Monoclinic AlPS3 from first principles

This crystal was derived from AlAsSe3 (C2/m) by replacing As by P, then replacing Se by S.

r2SCAN+D3(BJ): meta-GGA DFT (our DFT code), gave the structure
HSE06+D3(BJ): hybrid DFT (our DFT code), relaxed for itself

Computing times, on virtual CPUs of a shared Intel Xeon server
Method | k-points | One run
r2SCAN+D3(BJ) (our DFT code) | 8×8×8 | 2.2 min on 2 CPUs
MN15 (VASP) | 4×4×4 | not given
HSE06+D3(BJ) (our DFT code) | 5×5×5 | 1.8 min on 2 CPUs
One run is the wall time to compute the 10-atom cell from scratch, at fixed geometry with those k-points, plus any analysis of its bands, orbitals and charges, which differs between methods. Semilocal runs correct the energies, forces and stresses of HSE06+D3(BJ) (our DFT code) for a coarse k-mesh, and a single run's time leaves them out.

The formation energy's elemental references include orthorhombic P and the S8 molecule. HSE06+D3(BJ) (our DFT code): In tests on layered crystals, this functional made a layer's own lattice about 1% too small, and put the layers about 3% too close. The HSE06+D3(BJ) k-mesh is coarse, which can put its gap about 0.05 eV off.

The crystal is monoclinic (C2/m). Its primitive cell in JSON:
{"lattice_angstrom": [[0.0, -3.2598, 0.0], [-8.2361, 1.6299, -0.4244], [-3.0696, 1.6299, -8.4147]], "species": ["Al", "Al", "P", "P", "S", "S", "S", "S", "S", "S"], "fractional": [[0.8373, 0.0876, 0.587], [0.1627, 0.9124, 0.413], [0.55, 0.35, 0.75], [0.45, 0.65, 0.25], [0.8693, 0.65, 0.0887], [0.1307, 0.35, 0.9113], [0.7063, 0.8002, 0.6124], [0.2937, 0.1998, 0.3876], [0.569, 0.9239, 0.2141], [0.431, 0.0761, 0.7859]]}

Property | Method and value
Band gap (eV) | r2SCAN+D3(BJ) gives 1.44, HSE06+D3(BJ) gives 2.02
Formation energy (eV/atom) | r2SCAN+D3(BJ) gives −0.682, HSE06+D3(BJ) gives −0.690
Volume per atom (Å³) | r2SCAN+D3(BJ) gives 22.17, HSE06+D3(BJ) gives 21.03
Harmonic-mean hole mass (m_e) | r2SCAN+D3(BJ) gives 1.33

In r2SCAN+D3(BJ) the gap is nearly direct; the valence edge is mainly S p and P p. MN15 typically makes a semiconductor's gap 1.1 eV too wide. The hybrid MN15 in the program VASP disagrees on the band gap, giving 3.99 eV.

At 0 K, r2SCAN+D3(BJ) finds no imaginary vibration at the zone centre.